Relaxed structures: MgPb3O4

In MgPb3O4, one Pb atom in 12 (site 3 of 3) was replaced by Sb or Tl. All runs used one cell of 32 atoms, in which the atoms and the lattice relaxed.

MgPb3O4 (P4mm), relaxed in LDA (CP2K):
{"group": "P4mm", "cell": {"a": 3.943, "c": 8.971}, "sites": [["Mg", "1b", 0.5, 0.5, 0.4305], ["O", "2c", 0, 0.5, 0.007], ["O", "2c", 0, 0.5, 0.4707], ["Pb", "1a", 0, 0, 0.1371], ["Pb", "1a", 0, 0, 0.5989], ["Pb", "1b", 0.5, 0.5, 0.8782]]}

Sb substituting for Pb (site 3 of 3) in MgPb3O4 (P4mm), 1 in 12, relaxed in rev-vdW-DF2 (VASP) (doubtful):
{"group": "I4mm", "cell": {"a": 8.031, "c": 18.013}, "sites": [["Mg", "2a", 0, 0, 0.0345], ["Mg", "2a", 0, 0, 0.5354], ["Mg", "4b", 0, 0.5, 0.0352], ["O", "8d", 0, 0.2332, 0.2518], ["O", "8d", 0, 0.2501, 0.5196], ["O", "8d", 0, 0.2501, 0.0184], ["O", "8d", 0, 0.2589, 0.7406], ["Pb", "2a", 0, 0, 0.8061], ["Pb", "4b", 0, 0.5, 0.3126], ["Pb", "8c", 0.2474, 0.2474, 0.1754], ["Pb", "8c", 0.2494, 0.2494, 0.4506], ["Sb", "2a", 0, 0, 0.3033]]}

Sb substituting for Pb (site 3 of 3) in MgPb3O4 (P4mm), 1 in 12, relaxed in LDA (CP2K):
{"group": "I4mm", "cell": {"a": 7.886, "c": 17.504}, "sites": [["Mg", "2a", 0, 0, 0.036], ["Mg", "2a", 0, 0, 0.5366], ["Mg", "4b", 0, 0.5, 0.0369], ["O", "8d", 0, 0.2369, 0.2503], ["O", "8d", 0, 0.25, 0.5169], ["O", "8d", 0, 0.2501, 0.016], ["O", "8d", 0, 0.2569, 0.7429], ["Pb", "2a", 0, 0, 0.8094], ["Pb", "4b", 0, 0.5, 0.3139], ["Pb", "8c", 0.2497, 0.2497, 0.4497], ["Pb", "8c", 0.2499, 0.2499, 0.1771], ["Sb", "2a", 0, 0, 0.3047]]}

Tl substituting for Pb (site 3 of 3) in MgPb3O4 (P4mm), 1 in 12, spin-polarized, relaxed in rev-vdW-DF2 (VASP):
{"group": "I4mm", "cell": {"a": 8.04, "c": 18.256}, "sites": [["Mg", "2a", 0, 0, 0.0323], ["Mg", "2a", 0, 0, 0.5358], ["Mg", "4b", 0, 0.5, 0.0348], ["O", "8d", 0, 0.2469, 0.7463], ["O", "8d", 0, 0.25, 0.5193], ["O", "8d", 0, 0.2504, 0.0165], ["O", "8d", 0, 0.2567, 0.2426], ["Pb", "2a", 0, 0, 0.811], ["Pb", "4b", 0, 0.5, 0.3085], ["Pb", "8c", 0.2477, 0.2477, 0.4514], ["Pb", "8c", 0.25, 0.25, 0.679], ["Tl", "2a", 0, 0, 0.314]]}

Tl substituting for Pb (site 3 of 3) in MgPb3O4 (P4mm), 1 in 12, spin-polarized, relaxed in LDA (CP2K):
{"group": "I4mm", "cell": {"a": 7.884, "c": 17.767}, "sites": [["Mg", "2a", 0, 0, 0.0341], ["Mg", "2a", 0, 0, 0.5371], ["Mg", "4b", 0, 0.5, 0.0364], ["O", "8d", 0, 0.2464, 0.7469], ["O", "8d", 0, 0.25, 0.5168], ["O", "8d", 0, 0.2503, 0.015], ["O", "8d", 0, 0.2581, 0.2426], ["Pb", "2a", 0, 0, 0.8118], ["Pb", "4b", 0, 0.5, 0.309], ["Pb", "8c", 0.2482, 0.2482, 0.4508], ["Pb", "8c", 0.2499, 0.2499, 0.6803], ["Tl", "2a", 0, 0, 0.3166]]}
